Relaxed structures: FeSi2

Superlattices of FeSi2 and RuSi2 were built with (110) interfaces. Each has n planes of Fe and then n of Ru, and n was varied. Each stands free: its atoms and lattice relaxed, so the two kinds of layer share one in-plane lattice. The two pure crystals are given unstrained, in the same structure.

FeSi2 (P4/mmm), relaxed in r2SCAN (VASP):
{"group": "P4/mmm", "cell": {"a": 2.68, "c": 5.106}, "sites": [["Fe", "1a", 0, 0, 0], ["Si", "2h", 0.5, 0.5, 0.2715]]}

FeSi2 (P4/mmm), relaxed in rMS-RPBEl (VASP):
{"group": "P4/mmm", "cell": {"a": 2.679, "c": 5.137}, "sites": [["Fe", "1a", 0, 0, 0], ["Si", "2h", 0.5, 0.5, 0.2727]]}

FeSi2 (P4/mmm), relaxed in SCAN (VASP):
{"group": "P4/mmm", "cell": {"a": 2.67, "c": 5.087}, "sites": [["Fe", "1a", 0, 0, 0], ["Si", "2h", 0.5, 0.5, 0.2712]]}

FeRuSi4 (P4/mmm), 1 + 1 superlattice, relaxed in r2SCAN (VASP):
{"group": "P4/mmm", "cell": {"a": 3.926, "c": 5.185}, "sites": [["Fe", "1c", 0.5, 0.5, 0], ["Ru", "1a", 0, 0, 0], ["Si", "4i", 0, 0.5, 0.2764]]}

FeRuSi4 (P4/mmm), 1 + 1 superlattice, relaxed in PBEsol (VASP):
{"group": "P4/mmm", "cell": {"a": 3.914, "c": 5.19}, "sites": [["Fe", "1c", 0.5, 0.5, 0], ["Ru", "1a", 0, 0, 0], ["Si", "4i", 0, 0.5, 0.2768]]}

FeRuSi4 (P4/mmm), 1 + 1 superlattice, relaxed in LDA (GPAW):
{"group": "P4/mmm", "cell": {"a": 3.896, "c": 5.159}, "sites": [["Fe", "1c", 0.5, 0.5, 0], ["Ru", "1a", 0, 0, 0], ["Si", "4i", 0, 0.5, 0.2767]]}

FeRuSi4 (P4/mmm), 1 + 1 superlattice, relaxed in rMS-RPBEl (VASP):
{"group": "P4/mmm", "cell": {"a": 3.919, "c": 5.214}, "sites": [["Fe", "1c", 0.5, 0.5, 0], ["Ru", "1a", 0, 0, 0], ["Si", "4i", 0, 0.5, 0.2772]]}

FeRuSi4 (P4/mmm), 1 + 1 superlattice, relaxed in SCAN (VASP):
{"group": "P4/mmm", "cell": {"a": 3.914, "c": 5.152}, "sites": [["Fe", "1c", 0.5, 0.5, 0], ["Ru", "1a", 0, 0, 0], ["Si", "4i", 0, 0.5, 0.2756]]}

FeRuSi4 (Pmma), 2 + 2 superlattice, relaxed in PBEsol (VASP):
{"group": "Pmma", "cell": {"a": 3.924, "b": 5.175, "c": 7.819}, "sites": [["Fe", "2e", 0.25, 0, 0.8781], ["Ru", "2e", 0.25, 0, 0.3715], ["Si", "4k", 0.25, 0.2727, 0.1152], ["Si", "4k", 0.25, 0.2783, 0.6363]]}

FeRuSi4 (Pmma), 2 + 2 superlattice, relaxed in rMS-RPBEl (VASP):
{"group": "Pmma", "cell": {"a": 3.927, "b": 5.2, "c": 7.823}, "sites": [["Fe", "2e", 0.25, 0, 0.8792], ["Ru", "2e", 0.25, 0, 0.3703], ["Si", "4k", 0.25, 0.2739, 0.1153], ["Si", "4k", 0.25, 0.2789, 0.6357]]}

FeRuSi4 (Pmma), 2 + 2 superlattice, relaxed in SCAN (VASP):
{"group": "Pmma", "cell": {"a": 3.919, "b": 5.141, "c": 7.808}, "sites": [["Fe", "2e", 0.25, 0, 0.8799], ["Ru", "2e", 0.25, 0, 0.3699], ["Si", "4k", 0.25, 0.2723, 0.1148], ["Si", "4k", 0.25, 0.2773, 0.6361]]}

RuSi2 (P4/mmm), relaxed in r2SCAN (VASP):
{"group": "P4/mmm", "cell": {"a": 2.863, "c": 5.233}, "sites": [["Ru", "1a", 0, 0, 0], ["Si", "2h", 0.5, 0.5, 0.2786]]}

RuSi2 (P4/mmm), relaxed in LDA (GPAW):
{"group": "P4/mmm", "cell": {"a": 2.836, "c": 5.216}, "sites": [["Ru", "1a", 0, 0, 0], ["Si", "2h", 0.5, 0.5, 0.2791]]}

RuSi2 (P4/mmm), relaxed in rMS-RPBEl (VASP):
{"group": "P4/mmm", "cell": {"a": 2.855, "c": 5.254}, "sites": [["Ru", "1a", 0, 0, 0], ["Si", "2h", 0.5, 0.5, 0.2792]]}

RuSi2 (P4/mmm), relaxed in SCAN (VASP):
{"group": "P4/mmm", "cell": {"a": 2.855, "c": 5.191}, "sites": [["Ru", "1a", 0, 0, 0], ["Si", "2h", 0.5, 0.5, 0.2775]]}
